Relaxed structures: PtCu

The outermost plane of Cu on both faces of a (11-20) film of PtCu was replaced by Co, Ni or Ag. The film has 14 atoms in its cell. They relaxed, at the in-plane lattice that an earlier step gave it.

A (11-20) film of PtCu, about 10 Å thick ({110} on the underlying cubic axes), relaxed in PBE (Quantum ESPRESSO):
14
Lattice="4.6026 0.0057 0 -1.6306 4.4474 0 0 0 21.2164" pbc="T T F"
Pt -0.815 2.224 6.597
Cu 2.301 0.003 6.655
Pt 0 0 7.826
Cu 1.486 2.227 7.826
Cu 2.301 0.003 9.256
Pt -0.815 2.224 9.258
Pt 0 0 10.608
Cu 1.486 2.227 10.608
Cu 2.301 0.003 11.96
Pt -0.815 2.224 11.959
Pt 0 0 13.391
Cu 1.486 2.227 13.39
Cu 2.301 0.003 14.562
Pt -0.815 2.224 14.619

A (11-20) film of PtCu, about 10 Å thick ({110} on the underlying cubic axes), with Co for the outermost Cu, spin-polarized, relaxed in PBE (Quantum ESPRESSO):
14
Lattice="4.6026 0.0057 0 -1.6306 4.4474 0 0 0 21.0231" pbc="T T F"
Pt -0.815 2.224 6.482
Co 2.301 0.003 6.651
Pt 0 0 7.707
Cu 1.486 2.227 7.724
Cu 2.301 0.003 9.179
Pt -0.815 2.224 9.162
Pt 0 0 10.512
Cu 1.486 2.227 10.512
Cu 2.301 0.003 11.844
Pt -0.815 2.224 11.861
Pt 0 0 13.316
Cu 1.486 2.227 13.299
Co 2.301 0.003 14.372
Pt -0.815 2.224 14.541

A (11-20) film of PtCu, about 10 Å thick ({110} on the underlying cubic axes), with Ni for the outermost Cu, spin-polarized, relaxed in PBE (Quantum ESPRESSO):
14
Lattice="4.6026 0.0057 0 -1.6306 4.4474 0 0 0 21.0231" pbc="T T F"
Pt -0.815 2.224 6.493
Ni 2.301 0.003 6.674
Pt 0 0 7.701
Cu 1.486 2.227 7.736
Cu 2.301 0.003 9.185
Pt -0.815 2.224 9.163
Pt 0 0 10.512
Cu 1.486 2.227 10.512
Cu 2.301 0.003 11.838
Pt -0.815 2.224 11.861
Pt 0 0 13.322
Cu 1.486 2.227 13.287
Ni 2.301 0.003 14.349
Pt -0.815 2.224 14.53

A (11-20) film of PtCu, about 10 Å thick ({110} on the underlying cubic axes), with Ag for the outermost Cu, relaxed in PBE (Quantum ESPRESSO):
14
Lattice="4.6026 0.0057 0 -1.6306 4.4474 0 0 0 21.0231" pbc="T T F"
Ag 2.301 0.003 6.163
Pt -0.815 2.224 6.507
Pt 0 0 7.759
Cu 1.486 2.227 7.756
Cu 2.301 0.003 9.136
Pt -0.815 2.224 9.162
Pt 0 0 10.512
Cu 1.486 2.227 10.512
Cu 2.301 0.003 11.887
Pt -0.815 2.224 11.861
Pt 0 0 13.264
Cu 1.486 2.227 13.268
Pt -0.815 2.224 14.516
Ag 2.301 0.003 14.86
